Tetragonal MnNi2In3 from first principles

This crystal was built from MnFe2Al3 (P4/mmm) by replacing Fe by Ni, then replacing Al by In.

Our DFT code relaxed the cell in r2SCAN, with our DFT code's soft PAW datasets, plane waves to 500 eV, Gaussian smearing of 0.1 eV. A copy was also relaxed with the hybrid HSE06 (our DFT code), PBEsol (our DFT code) and the machine-learned potential MACE-MPA-0.

Computing times, on virtual CPUs of a shared AMD EPYC server
Method | k-points | One run
r2SCAN (our DFT code) | 11×11×2 | 2.6 min on 2 CPUs
PBEsol (our DFT code) | 11×11×2 | 1.7 min on 1 CPU
r2SCAN (our DFT code, second run) | 11×11×2 | 2 min on 1 CPU
TM (VASP) | 11×11×2 | not given
HSE06 (our DFT code) | 10×10×2 | 58 s on 16 CPUs
MACE-MPA-0 | n/a | under 1 s on 1 CPU
PBEsol+DMFT (w2dynamics) | 14×14×4 | not given
One run is the wall time to compute the 12-atom cell from scratch, at fixed geometry with those k-points, plus any analysis of its bands, orbitals and charges, which differs between methods. DMFT's k-points and times are for primitive cells, which can have fewer atoms, and one run covers its bands and all the iterations of its loop.

r2SCAN tends to overstate a metal's moments. The formation energy's elemental references include antiferromagnetic fcc Mn. HSE06 tends to make a metal's bands too wide and its moments too large, so a GGA is often nearer to measurement. The density of states is a broadened average over interpolated bands, and can be 20% or more from the value at the Fermi level itself. Bulk MnNi2In3 was computed with one antiparallel order, which can lower its symmetry. At its relaxed geometry under PBEsol, the parallel order ends about 20 meV per magnetic atom higher, and no other order was tried.

The crystal is tetragonal (P4/mmm). Its 12-atom cell in fractional coordinates:
a, b, c = 3.09, 3.09, 20.256 Å; α, β, γ = 90°, 90°, 90°
In 0.5 0.5 0.25
In 0.5 0.5 0.0937
In 0.5 0.5 0.4063
In 0.5 0.5 0.75
In 0.5 0.5 0.5937
In 0.5 0.5 0.9063
Mn 0 0 0
Mn 0 0 0.5
Ni 0 0 0.1728
Ni 0 0 0.3272
Ni 0 0 0.6728
Ni 0 0 0.8272

At 0 K, PBEsol finds no imaginary vibration at the zone centre.

Property | r2SCAN | HSE06 | PBEsol | MACE-MPA-0
Formation energy (eV/atom) | −0.078 | −0.131 | −0.007 | 0.004
Volume per atom (Å³) | 16.12 | 16.66 | 15.49 | 16.37
Bulk modulus (GPa) | 104 | n/a | 117 | 94
Density of states within 0.4 eV of E_F (states/eV per atom) | 0.48 | 0.30 | 0.54 | n/a
Shear modulus (GPa) | 41 | n/a | n/a | 29
Debye temperature from elasticity (K) | 284 | n/a | n/a | 241

It has no band gap in r2SCAN, and the states at the Fermi level are mainly Ni d and Mn d. It has none in HSE06 either. Dynamical mean-field theory (PBEsol+DMFT in w2dynamics; U = 6 eV and J = 0.76 eV on Mn d; U = 8.5 eV and J = 0.93 eV on Ni d) describes the paramagnet at 600 K. Such results depend on U and J. The paramagnet is a bad metal, in which d electrons of Mn scatter too strongly to form quasiparticles, so it has no mass enhancement. It has unscreened d moments of up to 3.4 μB.